Relaxed structures: ZrSnSSe3

In ZrSnSSe3, a fraction x of the Sn atoms was replaced by Ti. Every composition used one cell of 12 atoms with 2 of these sites, and the atoms and the lattice relaxed.

ZrSnSSe3 (P1), relaxed in rVV10:
12
Lattice="3.3039 -1.9024 6.0591 -3.4478 1.9206 6.0776 0.0001 -7.6456 -0.0115" pbc="T T T"
Sn -0.038 -3.823 0.143
Sn -0.038 0 0.149
Se -1.241 -5.723 4.394
Se -1.241 -1.9 4.4
S 2.212 -7.635 4.623
S 2.212 -3.812 4.629
Zr -0.012 -7.635 5.838
Zr -0.012 -3.812 5.844
Se 0.904 -5.728 7.61
Se 0.904 -1.905 7.616
Se -2.184 -3.816 7.681
Se -2.184 0.007 7.687

ZrSnSSe3 (P1), relaxed in HSE06+D3(BJ):
12
Lattice="3.1849 -1.8605 5.9458 -3.3059 1.8551 5.9469 0.0005 -7.4304 0.0033" pbc="T T T"
Sn -0.025 -3.716 0.099
Sn -0.025 0 0.097
Se -1.195 -5.576 4.325
Se -1.195 -1.861 4.323
S 2.181 -7.433 4.525
S 2.181 -3.718 4.524
Zr 0 -7.433 5.786
Zr 0 -3.718 5.785
Se 0.912 -5.575 7.488
Se -2.174 -3.718 7.524
Se 0.912 -1.86 7.486
Se -2.175 -0.002 7.522

Zr2TiSnS2Se6 (P1), relaxed in HSE06+D3(BJ):
12
Lattice="3.1528 -1.8401 5.9107 -3.1584 1.8476 5.8522 -0.0003 -7.3762 -0.0047" pbc="T T T"
Sn 0.052 -3.686 0.242
Se -1.129 -5.537 4.225
Se -1.154 -1.833 4.246
S 2.209 -7.406 4.536
S 2.213 -3.647 4.518
Zr 0.019 -7.376 5.747
Zr 0.024 -3.683 5.724
Ti 3.068 -1.84 5.808
Se -2.085 -3.858 7.412
Se 1.065 -1.846 7.353
Se -2.096 0.177 7.431
Se 0.937 -5.525 7.454

ZrTiSSe3 (P1), relaxed in rVV10:
12
Lattice="3.1897 -1.8336 6.1329 -3.1742 1.8336 6.0601 -0.0008 -7.3359 -0.0001" pbc="T T T"
Se -1.128 -5.502 4.437
Se -1.127 -1.834 4.437
S 2.237 -7.334 4.735
S 2.238 -3.666 4.735
Zr 0.023 -7.334 6.037
Zr 0.024 -3.666 6.038
Ti 3.158 -5.509 6.095
Ti 3.159 -1.841 6.095
Se -2.176 -3.664 7.617
Se -2.175 0.004 7.617
Se 1.109 -5.502 7.694
Se 1.109 -1.834 7.694

ZrTiSSe3 (P1), relaxed in HSE06+D3(BJ):
12
Lattice="3.1064 -1.7878 5.8753 -3.0947 1.7875 5.8073 0.0008 -7.1491 0.0002" pbc="T T T"
Se -1.111 -5.362 4.219
Se -1.111 -1.787 4.219
S 2.184 -7.151 4.484
S 2.183 -3.577 4.484
Zr 0.026 -7.15 5.783
Zr 0.026 -3.575 5.783
Ti 3.084 -5.359 5.852
Ti 3.083 -1.784 5.852
Se -2.127 -3.577 7.337
Se -2.128 -0.002 7.337
Se 1.084 -5.362 7.407
Se 1.083 -1.787 7.407
